Computed properties of CsRbNa2Zr2O6 (Amm2)

CsRbNa2Zr2O6 was built from CsNaTiO3 (Cmcm) by replacing 50% of the Cs by Rb in an ordered pattern, then replacing Ti by Zr.

Method
The DFT code relaxed the cell in r2SCAN, with the DFT code's soft PAW datasets, plane waves to 500 eV, Gaussian smearing of 0.02 eV. A copy was also relaxed with the hybrid HSE06 and PBEsol.

Computing times, on virtual CPUs of a shared Intel Xeon server
Method | k-points | One run
r2SCAN | 5×5×5 | 3.6 min on 2 CPUs
PBEsol | 5×5×5 | 92 s on 1 CPU
r2SCAN+D3(BJ) | 5×5×5 | 2.4 min on 1 CPU
PBE0-1/3+SOC | 3×3×3 | 5.4 min on 8 CPUs
HSE06 | 3×3×3 | 3.3 min on 1 CPU
One run is the wall time to compute the 12-atom cell from scratch, at fixed geometry with those k-points, plus any analysis of its bands, orbitals and charges, which differs between methods. Semilocal runs correct the energies, forces and stresses of PBE0-1/3+SOC and HSE06 for a coarse k-mesh, and a single run's time leaves them out.

The HSE06 k-mesh is coarse, which can put its gap about 0.05 eV off.

Properties
Band gap (eV): r2SCAN gives 4.51, HSE06 gives 5.32, PBEsol gives 3.80
Formation energy (eV/atom): r2SCAN gives −2.711, HSE06 gives −2.555, PBEsol gives −2.533
Volume per atom (Å³): r2SCAN gives 17.20, HSE06 gives 17.35, PBEsol gives 17.03
Mean static permittivity: r2SCAN gives 9.2, PBEsol gives 10.1

In r2SCAN the gap is indirect; the valence edge is mainly O p. PBE0-1/3 typically makes a semiconductor's gap 1.1 eV too wide. The hybrid PBE0-1/3+SOC in a DFT program disagrees on the band gap, giving 6.84 eV.

Stability
At 0 K, r2SCAN finds no imaginary vibration at the zone centre.

Structure
The crystal is orthorhombic (Amm2). Its primitive cell in POSCAR format:
CsRbNa2Zr2O6
1.0
0 -3.0442 -5.7439
0 -3.0442 5.7439
-5.903 0 0
O Na Zr Rb Cs
6 2 2 1 1
Direct
0.2781 0.7219 0.25
0.722 0.2779 0.75
0.2791 0.2794 0.0001
0.7206 0.7209 0.0001
0.7206 0.7209 0.4999
0.2791 0.2794 0.4999
0.0735 0.9265 0.25
0.9263 0.0737 0.75
0.4444 0.5556 0.25
0.5555 0.4445 0.75
0.7689 0.2311 0.25
0.2319 0.7681 0.75